Relaxed structures: Ga2AlPAs2

In Ga2AlPAs2, one Ga atom in 12 (next to 3 As and 1 P) was replaced by Mg, Ge or Pb. All runs used one cell of 36 atoms, in which the atoms and the lattice relaxed.

Mg substituting for Ga (next to 3 As and 1 P) in Ga2AlPAs2 (C2), 1 in 12, relaxed in r2SCAN:
36
Lattice="5.6032 0.0056 5.6107 -2.8062 8.4325 5.6236 -2.8151 -8.4302 5.6158" pbc="T T T"
As 0 0.025 2.828
Mg -1.454 4.221 4.145
Ga 1.448 1.424 4.236
Al -1.436 -1.365 4.261
As -2.813 -5.631 5.622
As 0.009 -2.832 5.593
P 2.794 0.006 5.592
As 0.014 2.769 5.653
Al 1.421 -1.374 6.97
Ga -1.444 1.404 7.036
Ga 4.133 1.389 6.996
Al -1.391 7.078 6.999
Ga -1.375 -4.231 7.061
Ga 1.425 4.155 7.066
P -0.016 -5.639 8.426
As 2.775 -2.795 8.445
As -2.757 -2.731 8.365
As -0.011 -0.016 8.442
P 2.757 2.714 8.36
P -2.81 2.786 8.429
As 0.008 5.631 8.417
Ga 1.346 -4.248 9.797
Ga -4.165 1.41 9.834
Ga 1.44 1.416 9.802
Ga -1.421 4.18 9.771
Al -1.447 -1.374 9.878
Al 1.373 7.053 9.885
As -0.02 -2.825 11.249
P -2.817 0.03 11.245
P 2.794 0.054 11.213
As -0.001 2.809 11.236
As 2.75 5.669 11.307
Al 1.439 -1.349 12.574
Ga -1.463 1.416 12.645
Ga 1.412 4.206 12.7
As -0.01 0.004 14.041

Mg substituting for Ga (next to 3 As and 1 P) in Ga2AlPAs2 (C2), 1 in 12, relaxed in PBEsol:
36
Lattice="5.5962 0.0058 5.6121 -2.7947 8.4127 5.6174 -2.8041 -8.4105 5.6094" pbc="T T T"
As 0.002 0.029 2.83
Mg -1.453 4.216 4.125
Ga 1.444 1.424 4.239
Al -1.431 -1.362 4.262
As -2.802 -5.618 5.617
As 0.015 -2.833 5.589
P 2.792 0.011 5.588
As 0.007 2.778 5.642
Al 1.425 -1.372 6.963
Ga -1.432 1.4 7.03
Ga 4.129 1.379 6.993
Al -1.376 7.065 6.996
Ga -1.363 -4.229 7.058
Ga 1.427 4.128 7.064
As -2.737 -2.714 8.349
P -0.01 -5.629 8.423
As 2.775 -2.79 8.444
As -0.004 -0.013 8.437
P 2.763 2.708 8.355
P -2.795 2.776 8.421
As 0.021 5.614 8.41
Ga 1.349 -4.242 9.791
Ga -4.145 1.406 9.824
Ga 1.449 1.413 9.794
Ga -1.408 4.166 9.759
Al -1.434 -1.37 9.881
Al 1.378 7.035 9.882
As -0.014 -2.825 11.246
P -2.8 0.038 11.237
P 2.8 0.066 11.205
As 0.011 2.804 11.229
As 2.757 5.654 11.309
Al 1.448 -1.341 12.557
Ga -1.448 1.414 12.638
Ga 1.421 4.19 12.699
As 0.004 0.005 14.032

Ge substituting for Ga (next to 3 As and 1 P) in Ga2AlPAs2 (C2), 1 in 12, relaxed in r2SCAN:
36
Lattice="5.652 -0.0028 5.6423 -2.7877 8.3758 5.5998 -2.7856 -8.3793 5.6062" pbc="T T T"
As 0.008 0.008 2.804
Ga 1.492 1.381 4.215
Ge -1.411 4.1 4.161
Al -1.415 -1.368 4.251
As 0.019 -2.805 5.621
P -2.784 0.029 5.604
P 2.845 0.016 5.63
As 0.074 2.781 5.668
Al 1.471 -1.377 6.977
Ga -1.434 1.383 7.029
Ga 4.202 1.392 7.027
Al -1.334 7.02 6.96
Ga -1.342 -4.242 7.062
Ga 1.478 4.19 7.084
P 0.04 -5.607 8.429
As -2.778 -2.769 8.412
As 2.861 -2.774 8.429
As 0.032 -0.014 8.421
P -2.772 2.768 8.411
P 2.811 2.772 8.401
As 0.029 5.612 8.425
Ga 1.428 -4.224 9.782
Ga -4.121 1.394 9.806
Ga 1.494 1.38 9.831
Ga -1.395 4.151 9.774
Al -1.395 -1.37 9.886
Al 1.423 7.009 9.864
As 2.864 -5.589 11.243
As 0.06 -2.799 11.23
P -2.761 0.035 11.219
As 0.05 2.785 11.226
As 2.865 5.572 11.239
Al 1.481 -1.358 12.599
Ga -1.401 1.396 12.632
Ga 1.492 4.129 12.689
As 0.064 0.01 14.041

Ge substituting for Ga (next to 3 As and 1 P) in Ga2AlPAs2 (C2), 1 in 12, relaxed in PBEsol:
36
Lattice="5.6464 -0.0039 5.6311 -2.784 8.3639 5.5861 -2.7819 -8.3697 5.5958" pbc="T T T"
As 0.008 0.004 2.796
Ge -1.407 4.101 4.148
Al -1.415 -1.368 4.246
Ga 1.492 1.377 4.201
As 0.018 -2.808 5.612
P -2.781 0.031 5.592
P 2.842 0.025 5.622
As 0.071 2.775 5.65
Al -1.326 7.009 6.936
Al 1.473 -1.376 6.958
Ga -1.436 1.38 7.013
Ga 4.2 1.392 7.016
Ga -1.339 -4.242 7.052
Ga 1.477 4.184 7.073
P 0.042 -5.604 8.412
As -2.77 -2.764 8.393
As 2.86 -2.774 8.41
As 0.033 -0.013 8.401
P -2.769 2.761 8.392
P 2.813 2.765 8.392
As 0.027 5.602 8.409
Ga 1.428 -4.224 9.758
Ga -4.114 1.392 9.784
Ga 1.495 1.374 9.813
Ga -1.395 4.14 9.751
Al 1.419 7.002 9.846
Al -1.393 -1.366 9.871
As 2.862 -5.582 11.221
As 0.062 -2.804 11.206
P -2.757 0.042 11.194
As 0.05 2.779 11.202
As 2.86 5.558 11.215
Al 1.48 -1.358 12.571
Ga -1.399 1.392 12.605
Ga 1.493 4.115 12.663
As 0.064 0.011 14.013

Pb substituting for Ga (next to 3 As and 1 P) in Ga2AlPAs2 (C2), 1 in 12, relaxed in r2SCAN:
36
Lattice="5.646 0.01 5.6571 -2.8058 8.4616 5.655 -2.823 -8.4587 5.6421" pbc="T T T"
As -0.009 0.04 2.852
Pb -1.433 4.204 4.174
Al -1.438 -1.375 4.282
Ga 1.487 1.409 4.251
As 0.026 -2.837 5.614
P 2.818 -0.012 5.614
As 0.126 2.69 5.803
Al 1.441 -1.388 7.012
Ga 4.177 1.363 7.01
Ga -1.339 -4.268 7.063
Ga -1.459 1.365 7.113
Ga 1.447 4.222 7.114
Al -1.362 7.141 7.077
As -2.651 -2.63 8.31
P 2.687 2.652 8.312
P 0.002 -5.653 8.477
As 2.798 -2.797 8.509
As 0.009 -0.035 8.507
P -2.803 2.793 8.482
As 0.026 5.659 8.474
Ga -1.406 4.196 9.829
Ga 1.37 -4.256 9.857
Ga -4.168 1.419 9.89
Ga 1.445 1.403 9.867
Al 1.387 7.094 9.927
Al -1.412 -1.358 9.965
As 2.818 -5.641 11.304
As 0.006 -2.826 11.32
P -2.809 0.04 11.314
P 2.838 0.068 11.277
As 0.024 2.825 11.303
As 2.708 5.792 11.489
Al 1.453 -1.315 12.622
Ga -1.441 1.431 12.721
Ga 1.418 4.199 12.817
As 0.024 0.014 14.128

Pb substituting for Ga (next to 3 As and 1 P) in Ga2AlPAs2 (C2), 1 in 12, relaxed in PBEsol:
36
Lattice="5.6475 0.0059 5.6574 -2.8007 8.4443 5.6432 -2.8121 -8.4439 5.6369" pbc="T T T"
As -0.009 0.04 2.846
Ga 1.501 1.396 4.241
Pb -1.411 4.157 4.177
Al -1.434 -1.374 4.281
As 0.027 -2.837 5.614
P 2.828 -0.012 5.616
As 0.155 2.676 5.818
Al 1.45 -1.388 7.002
Ga 4.181 1.362 7.006
Ga -1.335 -4.267 7.065
Ga -1.457 1.359 7.11
Ga 1.459 4.238 7.117
Al -1.353 7.13 7.052
As -2.663 -2.64 8.315
P 2.688 2.656 8.308
P 0.013 -5.645 8.469
As 2.811 -2.794 8.497
As 0.012 -0.041 8.495
P -2.796 2.786 8.468
As 0.02 5.654 8.466
Ga 1.384 -4.255 9.842
Ga -1.403 4.182 9.815
Ga -4.155 1.415 9.874
Ga 1.447 1.395 9.863
Al 1.4 7.075 9.911
Al -1.412 -1.359 9.965
As 2.829 -5.631 11.296
As 0.024 -2.823 11.302
P -2.798 0.051 11.297
P 2.847 0.069 11.27
As 0.03 2.819 11.291
As 2.735 5.754 11.453
Al 1.458 -1.312 12.612
Ga -1.43 1.423 12.706
Ga 1.434 4.18 12.799
As 0.036 0.018 14.113
